Relaxed structures: MgZnO2

A uniaxial stress strained MgZnO2 along [001]. Positive strain is tensile. The atoms and the rest of the lattice relaxed, so that the only stress is the imposed one.

MgZnO2 (I41/amd), relaxed in WC (SIESTA):
{"group": "I4_1/amd", "origin": 2, "cell": {"a": 4.249, "c": 8.515}, "sites": [["Mg", "4b", 0, 0.25, 0.375], ["O", "8e", 0, 0.25, 0.1275], ["Zn", "4a", 0, 0.25, 0.875]]}

MgZnO2 (I41/amd), -0.8% uniaxial strain along [001], relaxed in r2SCAN (VASP):
{"group": "I4_1/amd", "origin": 2, "cell": {"a": 4.239, "c": 8.448}, "sites": [["Mg", "4b", 0, 0.25, 0.375], ["O", "8e", 0, 0.25, 0.1293], ["Zn", "4a", 0, 0.25, 0.875]]}

MgZnO2 (I41/amd), -0.8% uniaxial strain along [001], relaxed in PBEsol (VASP):
{"group": "I4_1/amd", "origin": 2, "cell": {"a": 4.247, "c": 8.446}, "sites": [["Mg", "4b", 0, 0.25, 0.375], ["O", "8e", 0, 0.25, 0.1285], ["Zn", "4a", 0, 0.25, 0.875]]}

MgZnO2 (I41/amd), -0.8% uniaxial strain along [001], relaxed in WC (SIESTA):
{"group": "I4_1/amd", "origin": 2, "cell": {"a": 4.259, "c": 8.447}, "sites": [["Mg", "4b", 0, 0.25, 0.375], ["O", "8e", 0, 0.25, 0.1271], ["Zn", "4a", 0, 0.25, 0.875]]}

MgZnO2 (I41/amd), -1.6% uniaxial strain along [001], relaxed in r2SCAN (VASP):
{"group": "I4_1/amd", "origin": 2, "cell": {"a": 4.25, "c": 8.38}, "sites": [["Mg", "4b", 0, 0.25, 0.375], ["O", "8e", 0, 0.25, 0.1289], ["Zn", "4a", 0, 0.25, 0.875]]}

MgZnO2 (I41/amd), -1.6% uniaxial strain along [001], relaxed in PBEsol (VASP):
{"group": "I4_1/amd", "origin": 2, "cell": {"a": 4.259, "c": 8.378}, "sites": [["Mg", "4b", 0, 0.25, 0.375], ["O", "8e", 0, 0.25, 0.1282], ["Zn", "4a", 0, 0.25, 0.875]]}

MgZnO2 (I41/amd), -1.6% uniaxial strain along [001], relaxed in WC (SIESTA):
{"group": "I4_1/amd", "origin": 2, "cell": {"a": 4.271, "c": 8.379}, "sites": [["Mg", "4b", 0, 0.25, 0.375], ["O", "8e", 0, 0.25, 0.1269], ["Zn", "4a", 0, 0.25, 0.875]]}

MgZnO2 (I41/amd), -2.4% uniaxial strain along [001], relaxed in r2SCAN (VASP):
{"group": "I4_1/amd", "origin": 2, "cell": {"a": 4.263, "c": 8.312}, "sites": [["Mg", "4b", 0, 0.25, 0.375], ["O", "8e", 0, 0.25, 0.1286], ["Zn", "4a", 0, 0.25, 0.875]]}

MgZnO2 (I41/amd), -2.4% uniaxial strain along [001], relaxed in PBEsol (VASP):
{"group": "I4_1/amd", "origin": 2, "cell": {"a": 4.271, "c": 8.31}, "sites": [["Mg", "4b", 0, 0.25, 0.375], ["O", "8e", 0, 0.25, 0.1278], ["Zn", "4a", 0, 0.25, 0.875]]}

MgZnO2 (I41/amd), -2.4% uniaxial strain along [001], relaxed in WC (SIESTA):
{"group": "I4_1/amd", "origin": 2, "cell": {"a": 4.283, "c": 8.311}, "sites": [["Mg", "4b", 0, 0.25, 0.375], ["O", "8e", 0, 0.25, 0.1267], ["Zn", "4a", 0, 0.25, 0.875]]}

MgZnO2 (I41/amd), -2.4% uniaxial strain along [001], other dimensions held, relaxed in r2SCAN (VASP):
{"group": "I4_1/amd", "origin": 2, "cell": {"a": 4.228, "c": 8.312}, "sites": [["Mg", "4b", 0, 0.25, 0.375], ["O", "8e", 0, 0.25, 0.1289], ["Zn", "4a", 0, 0.25, 0.875]]}

MgZnO2 (I41/amd), -2.4% uniaxial strain along [001], other dimensions held, relaxed in PBEsol (VASP):
{"group": "I4_1/amd", "origin": 2, "cell": {"a": 4.236, "c": 8.31}, "sites": [["Mg", "4b", 0, 0.25, 0.375], ["O", "8e", 0, 0.25, 0.1283], ["Zn", "4a", 0, 0.25, 0.875]]}

MgZnO2 (I41/amd), -2.4% uniaxial strain along [001], other dimensions held, relaxed in WC (SIESTA):
{"group": "I4_1/amd", "origin": 2, "cell": {"a": 4.25, "c": 8.311}, "sites": [["Mg", "4b", 0, 0.25, 0.375], ["O", "8e", 0, 0.25, 0.1271], ["Zn", "4a", 0, 0.25, 0.875]]}
